Relaxed structures: TiSi2

In TiSi2, one Ti atom in 12 was replaced by Mo or Hf. All runs used one cell of 36 atoms, in which the atoms and the lattice relaxed.

Mo substituting for Ti in TiSi2 (Fddd), 1 in 12, relaxed in PBE (VASP):
{"group": "C222", "cell": {"a": 8.552, "b": 14.382, "c": 8.248}, "sites": [["Mo", "2c", 0, 0.5, 0.5], ["Si", "4i", 0, 0, 0.337], ["Si", "4j", 0, 0.5, 0.1656], ["Si", "4k", 0.25, 0.25, 0.086], ["Si", "4k", 0.25, 0.25, 0.4136], ["Si", "8l", 0.0005, 0.1667, 0.8382], ["Si", "8l", 0.0007, 0.3325, 0.3361], ["Si", "8l", 0.2491, 0.4158, 0.5904], ["Si", "8l", 0.2492, 0.0832, 0.9122], ["Ti", "2a", 0, 0, 0], ["Ti", "4g", 0, 0.3338, 0], ["Ti", "4h", 0, 0.1666, 0.5], ["Ti", "4k", 0.25, 0.25, 0.749], ["Ti", "8l", 0.2497, 0.0833, 0.2493]]}
